Relaxed structures: InBN2

In InBN2 at 12 GPa, every In atom was replaced by Sc or Sb. Each began in the structure of InBN2, and the atoms and the lattice relaxed at 12 GPa within its symmetry.

InBN2 (R32), at 12 GPa, relaxed in LDA (SIESTA):
{"group": "R32", "cell": {"a": 5.034, "c": 17.568}, "sites": [["B", "3a", 0, 0, 0], ["B", "6c", 0, 0, 0.1584], ["In", "3b", 0, 0, 0.5], ["In", "6c", 0, 0, 0.2928], ["N", "9d", 0, 0.7217, 0], ["N", "9e", 0, 0.4132, 0.5]]}

ScBN2 (R32), at 12 GPa, relaxed in rev-vdW-DF2 (VASP):
{"group": "R32", "cell": {"a": 4.927, "c": 17.384}, "sites": [["B", "3a", 0, 0, 0], ["B", "6c", 0, 0, 0.1531], ["N", "9d", 0, 0.7109, 0], ["N", "9e", 0, 0.4276, 0.5], ["Sc", "3b", 0, 0, 0.5], ["Sc", "6c", 0, 0, 0.2851]]}

ScBN2 (R32), at 12 GPa, relaxed in LDA (SIESTA):
{"group": "R32", "cell": {"a": 4.89, "c": 16.984}, "sites": [["B", "3a", 0, 0, 0], ["B", "6c", 0, 0, 0.1514], ["N", "9d", 0, 0.7093, 0], ["N", "9e", 0, 0.4257, 0.5], ["Sc", "3b", 0, 0, 0.5], ["Sc", "6c", 0, 0, 0.2842]]}

SbBN2 (R32), at 12 GPa, relaxed in rev-vdW-DF2 (VASP):
{"group": "R32", "cell": {"a": 4.938, "c": 21.902}, "sites": [["B", "3a", 0, 0, 0], ["B", "6c", 0, 0, 0.166], ["N", "9d", 0, 0.7097, 0], ["N", "9e", 0, 0.4456, 0.5], ["Sb", "3b", 0, 0, 0.5], ["Sb", "6c", 0, 0, 0.2871]]}

SbBN2 (R32), at 12 GPa, relaxed in LDA (SIESTA):
{"group": "R32", "cell": {"a": 4.935, "c": 21.395}, "sites": [["B", "3a", 0, 0, 0], ["B", "6c", 0, 0, 0.1666], ["N", "9d", 0, 0.7099, 0], ["N", "9e", 0, 0.4458, 0.5], ["Sb", "3b", 0, 0, 0.5], ["Sb", "6c", 0, 0, 0.2866]]}
